Monoclinic Sr3AlGaAs4 from first principles

This crystal was built from Sr3Ga2As4 (C2/m) by replacing 50% of the Ga by Al in an ordered pattern.

Method
Structure relaxed by r2SCAN in the program VASP. Also run on that structure: the hybrid HSE06 (VASP). Relaxed separately: PBEsol (VASP) and the machine-learned potential PET-OMat-S.

Computing times, on virtual CPUs of a shared Intel Xeon server
Method | k-points | One run
r2SCAN (VASP) | 7×7×7 | not given
r2SCAN (GPAW) | 7×7×7 | 7.5 min on 8 CPUs
PBEsol (VASP) | 7×7×7 | not given
rMS-RPBEl (VASP) | 7×7×7 | not given
HSE06 (VASP) | 8×8×8 | not given
PET-OMat-S | n/a | under 1 s on 1 CPU
One run is the wall time to compute the 9-atom cell from scratch, at fixed geometry with those k-points, plus any analysis of its bands, orbitals and charges, which differs between methods. HSE06 (VASP) takes its exact exchange from every second k-point along each axis.

A machine-learned potential finds that this structure, once disturbed, distorts and gains at least 10 meV per atom. The density of states is a broadened average over interpolated bands, and can be 20% or more from the value at the Fermi level itself.

Structure
The crystal is monoclinic (Cm). Its primitive cell in JSON:
{"lattice_angstrom": [[-4.2336, 0.0, 0.0], [2.1168, 4.2048, -5.7641], [2.1168, -5.9603, -5.6493]], "species": ["Al", "Ga", "As", "As", "As", "As", "Sr", "Sr", "Sr"], "fractional": [[0.6931, 0.0374, 0.3488], [0.308, 0.9624, 0.6537], [0.8971, 0.1852, 0.609], [0.1037, 0.82, 0.3875], [0.6892, 0.2682, 0.1102], [0.31, 0.7286, 0.8913], [0.9991, 0.0011, 0.9972], [0.6203, 0.4808, 0.7598], [0.3795, 0.5164, 0.2425]]}

Stability
At 0 K, PET-OMat-S finds no imaginary vibration in a supercell of 18 atoms.

Properties
Property | Method and value
Band gap (eV) | r2SCAN gives 0.22, HSE06 gives 0.54, PBEsol gives 0.00
Formation energy (eV/atom) | r2SCAN gives −1.054, PBEsol gives −0.864, PET-OMat-S gives −0.861
Volume per atom (Å³) | r2SCAN gives 27.34, PBEsol gives 25.78, PET-OMat-S gives 27.56
Bulk modulus (GPa) | PET-OMat-S gives 35
Density of states within 0.4 eV of E_F (states/eV per atom) | PBEsol gives 0.09